Monoclinic ZrSnPtSe6 from first principles

ZrSnPtSe6 was modelled from ZrSnPtS6 (Cm; itself made from SnS2 by substitution) by replacing S by Se.

How was it computed?
The geometry is from r2SCAN+rVV10 (VASP, 450 eV cutoff) under symmetry constraints. Single-point runs followed with the hybrid HSE06 (VASP) and LAK (VASP). Values from rev-vdW-DF2 (VASP) follow a separate relaxation.

Computing times, on virtual CPUs of a shared Intel Xeon server
Method | k-points | One run
r2SCAN+rVV10 (VASP) | 8×5×8 | 3.6 min on 8 CPUs
rev-vdW-DF2 (VASP) | 8×5×8 | 2.8 min on 8 CPUs
LAK (VASP) | 8×5×8 | 8.3 min on 4 CPUs
MS1 (VASP) | 8×5×8 | 10 min on 2 CPUs
r2SCANh (VASP) | 4×3×4 | 9.8 min on 16 CPUs
HSE06 (VASP) | 4×3×4 | 14 min on 16 CPUs
One run is the wall time to compute the 9-atom cell from scratch, at fixed geometry with those k-points, plus any analysis of its bands, orbitals and charges, which differs between methods.

Spin-orbit coupling is left out of the properties listed below, though the crystal holds Pt.

Where are the atoms?
The crystal is monoclinic (Cm). Its primitive cell in fractional coordinates:
a, b, c = 3.782, 6.126, 9.671 Å; α, β, γ = 89.45°, 101.28°, 90°
Se 0.4509 0.2584 0.9018
Se 0.8927 0.7185 0.7854
Se 0.783 0.2475 0.5659
Se 0.2213 0.7434 0.4426
Se 0.0997 0.2505 0.1994
Se 0.5448 0.783 0.0896
Zr 0.3466 0.988 0.6932
Sn 0.6676 0.0048 0.3352
Pt 0.9935 0.006 0.9871

Zr has 6 Se at 2.59 to 2.82 Å; Sn has 6 Se at 2.66 to 2.73 Å; Pt has 6 Se at 2.52 to 2.61 Å.

What does the calculation predict?
Property | r2SCAN+rVV10 | HSE06 | rev-vdW-DF2 | LAK
Band gap (eV) | 0.88 | 1.31 | 0.49 | 1.08
Formation energy (eV/atom) | −0.791 | n/a | −0.672 | n/a
Volume per atom (Å³) | 24.41 | n/a | 24.03 | n/a
Harmonic-mean electron mass (m_e) | 0.745 | n/a | 0.640 | n/a
Harmonic-mean hole mass (m_e) | 0.51 | n/a | 0.35 | n/a

In r2SCAN+rVV10 the gap is indirect; the valence edge is mainly Se p; the conduction edge is mainly Se p and Pt d.